Relaxed structures: YBiTe2

Shear strain was applied to YBiTe2 between [1-100] and [0001]. The strain is the decrease of the right angle between them, in hundredths of a radian. Indices refer to the conventional cell of the ordered crystal (P3m1). Only the atoms relaxed in the strained cells.

YBiTe2 (P3m1), relaxed in PBE+D3(BJ) (VASP):
{"group": "P3m1", "cell": {"a": 4.254, "c": 24.827}, "sites": [["Bi", "1b", "1/3", "2/3", 0.1273], ["Bi", "1b", "1/3", "2/3", 0.876], ["Bi", "1c", "2/3", "1/3", 0.525], ["Te", "1a", 0, 0, 0.2193], ["Te", "1a", 0, 0, 0.9475], ["Te", "1b", "1/3", "2/3", 0.3668], ["Te", "1b", "1/3", "2/3", 0.6437], ["Te", "1c", "2/3", "1/3", 0.0574], ["Te", "1c", "2/3", "1/3", 0.7905], ["Y", "1a", 0, 0, 0.4421], ["Y", "1a", 0, 0, 0.7106], ["Y", "1c", "2/3", "1/3", 0.2939]]}

YBiTe2 (P3m1), +1.8% shear strain between [1-100] and [0001], relaxed in PBE+D3(BJ) (VASP):
{"group": "Cm", "cell": {"a": 7.368, "b": 4.254, "c": 24.829, "beta": 91.03}, "sites": [["Bi", "2a", 0.1645, 0.5, 0.1275], ["Bi", "2a", 0.1652, 0.5, 0.876], ["Bi", "2a", 0.3444, 0, 0.5248], ["Te", "2a", 0.0007, 0, 0.2191], ["Te", "2a", 0.0015, 0, 0.9476], ["Te", "2a", 0.1559, 0.5, 0.6438], ["Te", "2a", 0.1727, 0.5, 0.3667], ["Te", "2a", 0.3283, 0, 0.7906], ["Te", "2a", 0.3289, 0, 0.0577], ["Y", "2a", 0.0082, 0, 0.4419], ["Y", "2a", 0.3365, 0, 0.2938], ["Y", "2a", 0.4931, 0.5, 0.7107]]}

YBiTe2 (P3m1), +3.6% shear strain between [1-100] and [0001], relaxed in PBE+D3(BJ) (VASP):
{"group": "Cm", "cell": {"a": 7.369, "b": 4.254, "c": 24.832, "beta": 92.06}, "sites": [["Bi", "2a", 0.1627, 0.5, 0.8761], ["Bi", "2a", 0.1633, 0.5, 0.1274], ["Bi", "2a", 0.3557, 0, 0.5243], ["Te", "2a", 0.0021, 0, 0.9476], ["Te", "2a", 0.0022, 0, 0.2192], ["Te", "2a", 0.1442, 0.5, 0.6442], ["Te", "2a", 0.1795, 0.5, 0.3666], ["Te", "2a", 0.3223, 0, 0.7908], ["Te", "2a", 0.325, 0, 0.0575], ["Y", "2a", 0.0171, 0, 0.4418], ["Y", "2a", 0.3405, 0, 0.2937], ["Y", "2a", 0.4853, 0.5, 0.711]]}

YBiTe2 (P3m1), +5.4% shear strain between [1-100] and [0001], relaxed in PBE+D3(BJ) (VASP):
{"group": "Cm", "cell": {"a": 7.37, "b": 4.254, "c": 24.837, "beta": 93.09}, "sites": [["Bi", "2a", 0.1574, 0.5, 0.8766], ["Bi", "2a", 0.1638, 0.5, 0.1272], ["Bi", "2a", 0.3701, 0, 0.5231], ["Te", "2a", 0.0001, 0, 0.9481], ["Te", "2a", 0.0054, 0, 0.2189], ["Te", "2a", 0.1291, 0.5, 0.6451], ["Te", "2a", 0.1887, 0.5, 0.366], ["Te", "2a", 0.3133, 0, 0.7914], ["Te", "2a", 0.3225, 0, 0.0573], ["Y", "2a", 0.0288, 0, 0.4413], ["Y", "2a", 0.3468, 0, 0.2933], ["Y", "2a", 0.4739, 0.5, 0.7117]]}
